Relaxed structures from a DFT study of Pb on Hf's site in HfO2 (P42/nmc)

They can include metastable forms and reference structures, such as a clean host or a free molecule. Learned potentials proposed many of the starting structures, and made any amorphous part.

A periodic cell (Hf19O40Pb, charge -4), relaxed in HSE06:
60
Lattice="3.5764 7.1528 -5.2019 3.5764 7.1528 5.2019 7.1528 -3.5764 -5.2019" pbc="T T T"
O 9.762 2.75 -8.06
O 7.928 4.51 -7.562
Hf 9.804 4.566 -6.664
Hf 6.25 4.494 -6.285
O 9.42 6.378 -5.833
O 6.42 6.384 -5.458
O 6.398 2.563 -5.444
O 9.703 2.817 -5.443
O 13.446 9.616 -5.378
O 8.067 8.292 -5.054
O 11.236 4.738 -5.038
O 11.38 8.048 -4.968
O 8.168 0.873 -4.869
O 7.935 4.508 -4.874
O 4.866 4.415 -4.602
Hf 7.976 -1.077 -4.095
Hf 8.123 6.457 -4.094
Hf 4.451 2.396 -4.021
Hf 8.049 2.69 -3.937
Hf 11.625 9.845 -3.916
Hf 11.906 6.294 -3.777
Hf 4.489 6.174 -3.733
Hf 8.032 9.936 -3.735
O 6.192 -1.053 -3.167
O 9.905 6.431 -3.163
O 6.428 6.122 -2.897
O 9.911 9.782 -2.859
O 6.093 9.989 -2.894
O 9.999 2.594 -2.778
O 6.099 2.789 -2.777
O 2.957 2.879 -2.626
O 4.378 8.028 -2.553
O 8.142 8.083 -2.553
O 4.505 0.777 -2.433
O 8.201 4.269 -2.351
O 11.746 8.022 -2.355
O 7.898 1.114 -2.347
O 4.488 4.93 -1.96
O 8.035 11.182 -1.961
Hf 2.684 0.903 -1.453
Hf 6.402 4.526 -1.45
Hf 9.869 7.967 -1.465
Hf 6.122 11.586 -1.45
Hf 6.191 1.133 -1.222
Hf 9.907 4.252 -1.224
Pb 6.261 8.056 -1.218
Hf 2.696 4.463 -1.082
O 10.256 6.157 -0.63
O 2.53 2.572 -0.254
O 6.225 2.921 -0.174
O 6.186 5.928 0.008
O 6.334 10.188 0.011
O 0.881 0.664 0.146
O 8.288 4.488 0.228
O 8.439 7.798 0.164
O 4.079 4.544 0.601
Hf 4.495 6.563 1.179
Hf 7.769 6.242 1.423
O 5.989 6.079 2.575
O 4.441 8.18 2.768

A periodic cell (Hf19O40Pb, charge +2), relaxed in DD-RSH-CAM:
60
Lattice="3.5764 7.1528 -5.2019 3.5764 7.1528 5.2019 7.1528 -3.5764 -5.2019" pbc="T T T"
O 9.926 2.918 -8.065
O 7.908 4.46 -7.639
Hf 6.14 4.446 -6.558
Hf 9.53 4.491 -6.478
O 6.272 2.685 -5.514
O 6.194 6.212 -5.5
O 9.707 6.305 -5.472
O 13.449 9.815 -5.482
O 9.787 2.685 -5.438
O 8.028 0.946 -5.021
O 4.452 4.391 -5.031
O 8.015 4.483 -4.997
O 7.96 8.067 -4.996
O 11.638 8.073 -4.998
Hf 8.029 -0.812 -4.021
Hf 4.486 6.153 -4.024
Hf 4.508 2.639 -3.926
Hf 8.039 2.7 -3.947
Hf 8.101 6.291 -3.929
Hf 8.038 9.811 -3.946
Hf 11.677 9.894 -3.921
Hf 11.722 6.385 -3.839
O 6.33 -1.152 -2.884
O 6.269 2.705 -2.878
O 9.906 6.288 -2.897
O 6.2 6.415 -2.888
O 6.186 9.686 -2.868
O 9.847 9.829 -2.933
O 2.754 2.653 -2.828
O 9.78 2.686 -2.845
O 8.219 8.041 -2.464
O 4.508 0.786 -2.382
O 8.009 0.843 -2.414
O 4.494 4.525 -2.417
O 8.031 4.58 -2.401
O 11.749 8.102 -2.423
O 7.95 11.579 -2.426
Hf 2.692 0.881 -1.29
Hf 6.256 0.91 -1.307
Hf 2.773 4.502 -1.29
Hf 6.266 4.483 -1.327
Hf 9.822 4.477 -1.338
Pb 6.522 8.026 -1.331
Hf 9.969 8.053 -1.342
Hf 6.177 11.599 -1.309
O 4.432 8.065 -1.017
O 2.646 2.725 -0.277
O 6.232 2.692 -0.3
O 9.942 6.257 -0.317
O 6.281 6.245 -0.195
O 6.248 9.815 -0.189
O 4.456 4.468 0.201
O 8.088 4.473 0.188
O 8.172 8.012 0.241
O 0.953 0.883 0.401
O 4.345 8.068 0.391
Hf 8.037 6.224 1.318
Hf 4.433 6.158 1.355
O 6.219 6.226 2.337
O 4.476 8.031 2.877

A periodic cell (Hf19O40Pb, charge +1, net moment 1 μB), relaxed in DD-RSH-CAM:
60
Lattice="3.5764 7.1528 -5.2019 3.5764 7.1528 5.2019 7.1528 -3.5764 -5.2019" pbc="T T T"
O 9.917 2.906 -8.059
O 7.918 4.483 -7.659
Hf 6.163 4.448 -6.533
Hf 9.516 4.508 -6.475
O 6.33 2.66 -5.556
O 9.737 2.714 -5.451
O 6.213 6.227 -5.491
O 9.688 6.329 -5.478
O 13.499 9.782 -5.479
O 8.049 0.94 -5.024
O 4.557 4.367 -5.013
O 7.997 4.496 -5.009
O 7.949 8.085 -5.018
O 11.559 8.127 -5.011
O 4.593 8.021 -4.668
Hf 8.047 -0.808 -4.008
Hf 8.027 2.708 -3.959
Hf 4.496 6.12 -4.012
Hf 8.056 9.832 -3.958
Hf 4.459 2.626 -3.912
Hf 8.101 6.306 -3.941
Hf 11.709 6.431 -3.879
Hf 11.69 9.914 -3.918
O 9.854 9.91 -2.962
O 6.331 -1.144 -2.891
O 6.24 2.714 -2.91
O 9.77 2.659 -2.867
O 6.234 6.224 -2.895
O 9.914 6.189 -2.909
O 6.231 9.879 -2.895
O 2.705 2.595 -2.832
O 8.296 8.031 -2.56
O 4.505 0.807 -2.391
O 7.972 0.872 -2.414
O 4.428 4.487 -2.406
O 8.038 4.503 -2.41
O 11.722 8.094 -2.442
O 7.994 11.651 -2.392
Hf 9.803 4.442 -1.36
Hf 6.242 4.507 -1.39
Hf 6.175 11.597 -1.369
Hf 2.699 0.873 -1.295
Hf 6.235 0.95 -1.307
Pb 6.527 8.021 -1.327
Hf 9.96 8.021 -1.337
Hf 2.727 4.511 -1.248
O 4.376 8.1 -0.971
O 2.603 2.706 -0.304
O 6.17 2.739 -0.327
O 10.006 6.227 -0.344
O 6.265 6.133 -0.119
O 6.226 9.939 -0.133
O 4.35 4.482 0.225
O 8.164 4.462 0.176
O 8.241 7.998 0.253
O 4.339 8.079 0.438
Hf 8.037 6.207 1.319
Hf 4.473 6.165 1.389
O 6.258 6.258 2.365
O 4.472 7.925 2.94

A periodic cell (Hf19O40Pb), relaxed in DD-RSH-CAM:
60
Lattice="3.5764 7.1528 -5.2019 3.5764 7.1528 5.2019 7.1528 -3.5764 -5.2019" pbc="T T T"
O 9.837 2.68 -8.081
O 8.053 4.474 -7.531
Hf 6.266 4.47 -6.511
Hf 9.822 4.467 -6.472
O 6.286 2.697 -5.48
O 9.81 2.664 -5.48
O 6.273 6.253 -5.492
O 9.811 6.274 -5.473
O 13.416 9.83 -5.477
O 8.021 0.893 -4.933
O 4.469 4.456 -4.943
O 8.074 4.468 -4.934
O 11.625 8.043 -4.928
O 8.036 8.057 -4.923
Hf 8.048 -0.895 -3.92
Hf 4.474 2.682 -3.888
Hf 8.05 2.681 -3.902
Hf 4.465 6.237 -3.92
Hf 8.051 6.256 -3.92
Hf 11.605 6.263 -3.886
Hf 11.624 9.832 -3.905
Hf 8.056 9.854 -3.92
O 6.276 -0.894 -2.864
O 2.673 2.67 -2.883
O 6.261 2.709 -2.874
O 9.838 2.657 -2.873
O 6.259 6.148 -2.921
O 9.824 6.258 -2.863
O 9.836 9.837 -2.879
O 6.262 9.943 -2.921
O 4.461 8.041 -2.355
O 8.061 8.048 -2.354
O 4.477 0.906 -2.315
O 8.034 0.924 -2.326
O 4.455 4.445 -2.334
O 8.065 4.441 -2.326
O 11.623 8.042 -2.33
O 8.067 11.649 -2.333
Hf 2.686 0.892 -1.302
Hf 6.26 0.895 -1.297
Hf 2.68 4.467 -1.309
Hf 6.262 4.452 -1.335
Hf 9.839 4.464 -1.297
Pb 6.26 8.045 -1.303
Hf 9.854 8.047 -1.27
Hf 6.261 11.637 -1.334
O 2.671 2.685 -0.29
O 6.26 2.682 -0.275
O 6.264 6.246 -0.251
O 9.863 6.24 -0.272
O 6.259 9.843 -0.25
O 0.907 0.881 0.278
O 4.475 4.481 0.258
O 8.05 4.47 0.274
O 4.364 8.046 0.317
O 8.158 8.043 0.316
Hf 8.07 6.249 1.317
Hf 4.472 6.253 1.314
O 6.272 6.271 2.318
O 4.47 8.035 2.887

A periodic cell (Hf19O40Pb, charge -1, net moment 1 μB), relaxed in DD-RSH-CAM:
60
Lattice="3.5764 7.1528 -5.2019 3.5764 7.1528 5.2019 7.1528 -3.5764 -5.2019" pbc="T T T"
O 9.807 2.54 -8.097
O 8.117 4.532 -7.529
Hf 6.305 4.472 -6.48
Hf 9.835 4.484 -6.437
O 6.386 2.671 -5.513
O 9.715 2.689 -5.51
O 6.326 6.282 -5.479
O 9.782 6.291 -5.491
O 13.469 9.763 -5.476
O 8.047 8.096 -4.965
O 8.055 0.864 -4.908
O 4.621 4.444 -4.921
O 8.044 4.495 -4.909
O 11.478 8.07 -4.907
Hf 8.049 -0.954 -3.948
Hf 4.417 2.681 -3.863
Hf 8.048 2.679 -3.899
Hf 4.444 6.222 -3.912
Hf 8.049 6.313 -3.948
Hf 11.591 6.281 -3.889
Hf 11.625 9.833 -3.905
Hf 8.076 9.868 -3.911
O 6.288 -0.742 -2.889
O 6.229 2.677 -2.896
O 9.867 2.688 -2.896
O 6.265 6.128 -2.917
O 9.809 6.108 -2.887
O 6.255 9.965 -2.917
O 9.866 9.979 -2.897
O 2.637 2.678 -2.843
O 4.339 8.029 -2.451
O 8.184 8.064 -2.451
O 4.448 0.952 -2.33
O 8.059 1.025 -2.29
O 8.04 4.34 -2.291
O 4.436 4.42 -2.318
O 11.558 7.986 -2.327
O 8.085 11.674 -2.317
Hf 6.242 4.466 -1.371
Hf 6.28 11.623 -1.371
Hf 2.684 0.891 -1.305
Hf 6.258 0.935 -1.329
Hf 9.841 4.423 -1.328
Hf 2.639 4.464 -1.276
Pb 6.261 8.046 -1.307
Hf 9.84 8.028 -1.235
O 2.623 2.654 -0.277
O 6.206 2.749 -0.275
O 9.893 6.221 -0.289
O 6.278 6.124 -0.157
O 6.244 9.966 -0.155
O 0.9 0.84 0.236
O 8.196 4.443 0.294
O 4.325 4.493 0.28
O 4.343 8.04 0.309
O 8.178 8.049 0.309
Hf 8.084 6.231 1.312
Hf 4.527 6.255 1.34
O 6.308 6.263 2.358
O 4.498 7.99 2.871

A periodic cell (Hf19O40Pb, charge -2), relaxed in DD-RSH-CAM:
60
Lattice="3.5764 7.1528 -5.2019 3.5764 7.1528 5.2019 7.1528 -3.5764 -5.2019" pbc="T T T"
O 9.786 2.415 -8.124
O 8.166 4.562 -7.526
Hf 6.345 4.483 -6.455
Hf 9.837 4.498 -6.393
O 6.46 2.666 -5.552
O 9.639 2.693 -5.55
O 6.392 6.299 -5.477
O 9.74 6.319 -5.507
O 13.498 9.715 -5.478
O 8.025 8.144 -5
O 8.052 0.848 -4.877
O 4.736 4.44 -4.896
O 8.046 4.512 -4.878
O 11.351 8.089 -4.877
Hf 8.04 -1.007 -3.973
Hf 8.057 6.366 -3.972
Hf 8.049 2.68 -3.899
Hf 4.417 6.205 -3.912
Hf 11.577 6.305 -3.887
Hf 11.625 9.832 -3.907
Hf 8.103 9.883 -3.913
Hf 4.365 2.689 -3.839
O 6.294 -0.626 -2.916
O 6.213 2.68 -2.927
O 9.885 2.685 -2.926
O 9.803 5.992 -2.914
O 6.266 6.095 -2.928
O 6.255 9.997 -2.927
O 9.888 10.104 -2.925
O 2.591 2.657 -2.809
O 4.191 8.02 -2.542
O 8.331 8.074 -2.542
O 4.432 1.017 -2.333
O 8.034 4.265 -2.25
O 4.408 4.38 -2.305
O 11.508 7.955 -2.324
O 8.114 11.714 -2.304
O 8.065 1.1 -2.248
Hf 6.247 0.975 -1.352
Hf 9.851 4.385 -1.352
Hf 6.227 4.468 -1.415
Hf 6.295 11.619 -1.413
Hf 2.684 0.892 -1.305
Hf 2.6 4.452 -1.253
Pb 6.262 8.046 -1.304
Hf 9.836 8.013 -1.191
O 2.558 2.638 -0.273
O 6.177 2.798 -0.277
O 9.935 6.193 -0.304
O 6.288 5.976 -0.066
O 6.235 10.113 -0.065
O 0.922 0.791 0.201
O 8.322 4.423 0.324
O 4.211 4.499 0.306
O 4.311 8.039 0.319
O 8.21 8.05 0.32
Hf 8.098 6.206 1.312
Hf 4.581 6.248 1.363
O 6.354 6.285 2.392
O 4.514 7.929 2.866

A periodic cell (Hf19O40Pb, charge -3, net moment 1 μB), relaxed in DD-RSH-CAM:
60
Lattice="3.5764 7.1528 -5.2019 3.5764 7.1528 5.2019 7.1528 -3.5764 -5.2019" pbc="T T T"
O 9.804 2.394 -8.131
O 8.173 4.585 -7.509
Hf 6.35 4.48 -6.462
Hf 9.835 4.487 -6.38
O 6.502 2.677 -5.552
O 9.599 2.689 -5.553
O 6.325 6.316 -5.456
O 9.805 6.295 -5.515
O 13.467 9.739 -5.465
O 8.144 8.119 -5.113
O 8.074 0.821 -4.856
O 4.71 4.441 -4.892
O 8.029 4.545 -4.858
O 11.353 8.078 -4.843
Hf 8.115 -1.06 -3.979
Hf 7.987 6.425 -3.979
Hf 8.051 2.683 -3.87
Hf 4.471 6.283 -3.945
Hf 11.539 6.268 -3.893
Hf 8.048 9.808 -3.947
Hf 11.624 9.837 -3.91
Hf 4.338 2.711 -3.823
O 6.348 -0.606 -2.932
O 6.193 2.641 -2.941
O 9.909 2.731 -2.942
O 6.26 5.973 -2.888
O 9.754 5.972 -2.931
O 6.262 10.127 -2.885
O 9.87 10.126 -2.928
O 2.575 2.652 -2.795
O 4.165 8.003 -2.571
O 8.36 8.091 -2.57
O 4.427 0.976 -2.379
O 4.397 4.306 -2.267
O 11.505 7.931 -2.304
O 8.128 11.798 -2.263
O 8.094 1.191 -2.195
O 8.008 4.184 -2.201
Hf 6.263 0.966 -1.364
Hf 9.839 4.399 -1.365
Hf 6.208 4.459 -1.368
Hf 6.317 11.636 -1.366
Hf 2.687 0.894 -1.333
Hf 2.599 4.463 -1.259
Pb 6.262 8.047 -1.349
Hf 9.842 8.033 -1.178
O 2.627 2.626 -0.253
O 6.212 2.781 -0.263
O 9.875 6.223 -0.312
O 6.308 6.007 -0.062
O 6.217 10.088 -0.06
O 0.808 0.82 0.088
O 4.237 4.502 0.311
O 4.325 8.005 0.29
O 8.2 8.089 0.291
O 8.322 4.442 0.354
Hf 8.141 6.249 1.308
Hf 4.611 6.231 1.377
O 6.375 6.294 2.405
O 4.524 7.973 2.821

A periodic cell (Hf19O40Pb, charge +1, net moment 1 μB), relaxed in DD-RSH-CAM:
60
Lattice="3.5764 7.1528 -5.2019 3.5764 7.1528 5.2019 7.1528 -3.5764 -5.2019" pbc="T T T"
O 9.826 2.708 -8.082
O 8.04 4.466 -7.578
Hf 6.274 4.457 -6.524
Hf 9.787 4.458 -6.541
O 6.278 2.7 -5.468
O 9.863 2.686 -5.465
O 6.229 6.215 -5.478
O 9.832 6.252 -5.477
O 13.389 9.866 -5.475
O 8.073 4.454 -4.979
O 8.04 8.018 -4.96
O 8.051 0.906 -4.943
O 4.368 4.42 -4.949
O 11.632 8.095 -4.938
Hf 8.063 -0.89 -3.916
Hf 4.494 2.667 -3.874
Hf 8.058 2.686 -3.903
Hf 4.465 6.221 -3.92
Hf 8.091 6.221 -3.934
Hf 8.081 9.795 -3.945
Hf 11.627 9.907 -3.933
Hf 11.662 6.401 -3.835
O 6.266 -0.913 -2.873
O 9.83 2.628 -2.858
O 6.269 2.721 -2.864
O 6.286 6.186 -2.913
O 9.856 6.233 -2.87
O 9.849 9.846 -2.881
O 6.295 9.902 -2.895
O 2.709 2.695 -2.845
O 8.08 4.453 -2.362
O 8.132 8.038 -2.405
O 4.479 0.898 -2.346
O 8.03 0.883 -2.336
O 4.475 4.494 -2.338
O 4.459 8.045 -2.322
O 11.646 8.019 -2.34
O 8.062 11.672 -2.334
Pb 6.334 8.048 -1.41
Hf 2.681 0.868 -1.281
Hf 6.259 0.878 -1.304
Hf 2.713 4.467 -1.285
Hf 6.28 4.472 -1.335
Hf 9.866 4.489 -1.315
Hf 9.886 8.057 -1.264
Hf 6.243 11.646 -1.31
O 2.68 2.673 -0.272
O 6.25 2.678 -0.285
O 9.882 6.253 -0.268
O 6.137 6.317 -0.231
O 6.114 9.773 -0.222
O 7.976 4.532 0.229
O 0.921 0.88 0.296
O 4.474 4.437 0.257
O 8.143 8.055 0.268
O 4.298 8.058 0.389
Hf 8.073 6.29 1.312
Hf 4.495 6.13 1.372
O 6.292 6.253 2.339
O 4.487 8.01 2.894

A periodic cell (Hf19O40Pb, charge -4), relaxed in DD-RSH-CAM:
60
Lattice="3.5764 7.1528 -5.2019 3.5764 7.1528 5.2019 7.1528 -3.5764 -5.2019" pbc="T T T"
O 9.76 2.749 -8.066
O 7.934 4.512 -7.557
Hf 9.805 4.562 -6.661
Hf 6.254 4.496 -6.286
O 9.424 6.375 -5.829
O 6.423 6.385 -5.462
O 6.4 2.569 -5.448
O 9.701 2.811 -5.446
O 13.443 9.622 -5.387
O 11.233 4.725 -5.033
O 11.379 8.051 -4.962
O 8.071 8.288 -5.05
O 8.169 0.874 -4.866
O 7.934 4.507 -4.872
O 4.863 4.421 -4.608
Hf 7.978 -1.074 -4.095
Hf 8.121 6.454 -4.095
Hf 4.445 2.406 -4.017
Hf 8.049 2.69 -3.935
Hf 11.625 9.845 -3.918
Hf 11.896 6.29 -3.78
Hf 4.485 6.178 -3.733
Hf 8.036 9.932 -3.736
O 6.196 -1.052 -3.163
O 9.901 6.43 -3.159
O 6.423 6.119 -2.9
O 9.913 9.782 -2.865
O 6.098 9.993 -2.898
O 9.998 2.599 -2.782
O 6.1 2.784 -2.782
O 2.945 2.877 -2.63
O 4.375 8.027 -2.552
O 8.145 8.083 -2.552
O 4.504 0.783 -2.428
O 7.904 1.118 -2.338
O 8.195 4.265 -2.342
O 11.74 8.02 -2.35
O 4.484 4.925 -1.966
O 8.039 11.186 -1.967
Hf 2.684 0.903 -1.451
Hf 9.868 7.971 -1.461
Hf 6.395 4.523 -1.45
Hf 6.129 11.589 -1.45
Hf 6.194 1.128 -1.222
Hf 9.905 4.257 -1.225
Pb 6.261 8.056 -1.222
Hf 2.692 4.461 -1.084
O 10.252 6.16 -0.626
O 2.527 2.571 -0.257
O 6.227 2.916 -0.183
O 6.194 5.924 0.006
O 6.327 10.192 0.009
O 0.876 0.668 0.15
O 8.289 4.485 0.234
O 8.442 7.811 0.169
O 4.082 4.538 0.595
Hf 4.501 6.553 1.183
Hf 7.779 6.246 1.421
O 6.001 6.081 2.571
O 4.442 8.175 2.773
